Relaxed structures: Cd4S3Te

In Cd4S3Te, a fraction x of the S atoms was replaced by Se. Every composition used one cell of 8 atoms with 3 of these sites, and the atoms and the lattice relaxed.

Cd4S3Te (Pmm2), relaxed in LDA (GPAW):
{"group": "Pmm2", "cell": {"a": 4.183, "b": 8.373, "c": 5.876}, "sites": [["Cd", "1c", 0.5, 0, 0.5146], ["Cd", "1d", 0.5, 0.5, 0.4537], ["Cd", "2g", 0, 0.2314, 0.015], ["S", "1a", 0, 0, 0.7489], ["S", "2h", 0.5, 0.2369, 0.2508], ["Te", "1b", 0, 0.5, 0.7512]]}

Cd4S3Te (Pmm2), relaxed in WC (SIESTA):
{"group": "Pmm2", "cell": {"a": 4.251, "b": 8.516, "c": 5.97}, "sites": [["Cd", "1c", 0.5, 0, 0.5156], ["Cd", "1d", 0.5, 0.5, 0.4514], ["Cd", "2g", 0, 0.2302, 0.0154], ["S", "1a", 0, 0, 0.7489], ["S", "2h", 0.5, 0.2362, 0.2509], ["Te", "1b", 0, 0.5, 0.7515]]}

Cd4SeS2Te (Pm), relaxed in PBE (VASP):
{"group": "Pm", "cell": {"a": 6.14, "b": 4.363, "c": 8.75, "beta": 90.04}, "sites": [["Cd", "1a", 0.0022, 0, 0.7699], ["Cd", "1a", 0.9813, 0, 0.2319], ["Cd", "1b", 0.4813, 0.5, 0.0072], ["Cd", "1b", 0.5382, 0.5, 0.4908], ["S", "1a", 0.2508, 0, 0.0059], ["S", "1b", 0.7503, 0.5, 0.2364], ["Se", "1b", 0.7478, 0.5, 0.7616], ["Te", "1a", 0.2481, 0, 0.4963]]}

Cd4SeS2Te (Pm), relaxed in LDA (GPAW):
{"group": "Pm", "cell": {"a": 5.938, "b": 4.225, "c": 8.466, "beta": 90.03}, "sites": [["Cd", "1a", 0.0029, 0, 0.7695], ["Cd", "1a", 0.9802, 0, 0.2321], ["Cd", "1b", 0.4798, 0.5, 0.0072], ["Cd", "1b", 0.5395, 0.5, 0.491], ["S", "1a", 0.251, 0, 0.0062], ["S", "1b", 0.7503, 0.5, 0.2359], ["Se", "1b", 0.7478, 0.5, 0.762], ["Te", "1a", 0.2484, 0, 0.496]]}

Cd4SeS2Te (Pm), relaxed in WC (SIESTA):
{"group": "Pm", "cell": {"a": 6.029, "b": 4.294, "c": 8.619, "beta": 90.05}, "sites": [["Cd", "1a", 0.0028, 0, 0.771], ["Cd", "1a", 0.9799, 0, 0.2309], ["Cd", "1b", 0.4792, 0.5, 0.0075], ["Cd", "1b", 0.5414, 0.5, 0.4903], ["S", "1a", 0.2514, 0, 0.0066], ["S", "1b", 0.7505, 0.5, 0.2351], ["Se", "1b", 0.7472, 0.5, 0.7624], ["Te", "1a", 0.2476, 0, 0.4962]]}

Cd4Se2STe (Pmm2), relaxed in PBE (VASP):
{"group": "Pmm2", "cell": {"a": 4.412, "b": 8.844, "c": 6.21}, "sites": [["Cd", "1c", 0.5, 0, 0.5244], ["Cd", "1d", 0.5, 0.5, 0.4682], ["Cd", "2g", 0, 0.231, 0.0024], ["S", "1a", 0, 0, 0.7491], ["Se", "2h", 0.5, 0.2374, 0.2508], ["Te", "1b", 0, 0.5, 0.7519]]}

Cd4Se2STe (Pmm2), relaxed in LDA (GPAW):
{"group": "Pmm2", "cell": {"a": 4.269, "b": 8.553, "c": 6.005}, "sites": [["Cd", "1c", 0.5, 0, 0.5261], ["Cd", "1d", 0.5, 0.5, 0.4669], ["Cd", "2g", 0, 0.2314, 0.0024], ["S", "1a", 0, 0, 0.7489], ["Se", "2h", 0.5, 0.2369, 0.2509], ["Te", "1b", 0, 0.5, 0.7515]]}

Cd4Se3Te (Pmm2), relaxed in PBE (VASP):
{"group": "Pmm2", "cell": {"a": 4.464, "b": 8.929, "c": 6.289}, "sites": [["Cd", "1c", 0.5, 0, 0.5081], ["Cd", "1d", 0.5, 0.5, 0.4743], ["Cd", "2g", 0, 0.2388, 0.0085], ["Se", "1a", 0, 0, 0.7495], ["Se", "2h", 0.5, 0.2424, 0.2502], ["Te", "1b", 0, 0.5, 0.7507]]}

Cd4Se3Te (Pmm2), relaxed in LDA (GPAW):
{"group": "Pmm2", "cell": {"a": 4.318, "b": 8.635, "c": 6.078}, "sites": [["Cd", "1c", 0.5, 0, 0.5089], ["Cd", "1d", 0.5, 0.5, 0.4736], ["Cd", "2g", 0, 0.2392, 0.0086], ["Se", "1a", 0, 0, 0.7495], ["Se", "2h", 0.5, 0.2421, 0.2503], ["Te", "1b", 0, 0.5, 0.7504]]}

Cd4Se3Te (Pmm2), relaxed in WC (SIESTA):
{"group": "Pmm2", "cell": {"a": 4.392, "b": 8.786, "c": 6.177}, "sites": [["Cd", "1c", 0.5, 0, 0.5093], ["Cd", "1d", 0.5, 0.5, 0.4722], ["Cd", "2g", 0, 0.2384, 0.0089], ["Se", "1a", 0, 0, 0.7491], ["Se", "2h", 0.5, 0.2417, 0.2503], ["Te", "1b", 0, 0.5, 0.7509]]}
